Relaxed structures: B6As

In B6As, every B atom was replaced by Al, Ga or In. Each began in the structure of B6As, and the atoms and the lattice relaxed within its symmetry.

B6As (R-3m), relaxed in BLYP (SIESTA):
{"group": "R-3m", "cell": {"a": 6.259, "c": 12.177}, "sites": [["As", "6c", 0, 0, 0.3991], ["B", "18h", 0.0325, 0.5163, 0.6948], ["B", "18h", 0.1037, 0.2075, 0.8813]]}

Al6As (R-3m), relaxed in PBE (our DFT code):
{"group": "R-3m", "cell": {"a": 8.277, "c": 17.897}, "sites": [["Al", "18h", 0.0199, 0.5099, 0.3061], ["Al", "18h", 0.1091, 0.2183, 0.8874], ["As", "6c", 0, 0, 0.4178]]}

Al6As (R-3m), relaxed in BLYP (SIESTA):
{"group": "R-3m", "cell": {"a": 8.485, "c": 18.429}, "sites": [["Al", "18h", 0.0165, 0.5082, 0.3067], ["Al", "18h", 0.1093, 0.2187, 0.8868], ["As", "6c", 0, 0, 0.4084]]}

Ga6As (R-3m), relaxed in BLYP (SIESTA):
{"group": "R-3m", "cell": {"a": 8.442, "c": 18.041}, "sites": [["As", "6c", 0, 0, 0.4133], ["Ga", "18h", 0.0155, 0.5077, 0.3075], ["Ga", "18h", 0.1083, 0.2167, 0.8842]]}

In6As (R-3m), relaxed in PBE (our DFT code):
{"group": "R-3m", "cell": {"a": 8.979, "c": 20.657}, "sites": [["As", "6c", 0, 0, 0.4237], ["In", "18h", 0.0445, 0.5222, 0.3112], ["In", "18h", 0.1064, 0.5532, 0.5555]]}

In6As (R-3m), relaxed in BLYP (SIESTA):
{"group": "R-3m", "cell": {"a": 9.371, "c": 21.684}, "sites": [["As", "6c", 0, 0, 0.415], ["In", "18h", 0.0437, 0.5219, 0.3151], ["In", "18h", 0.109, 0.5545, 0.5547]]}
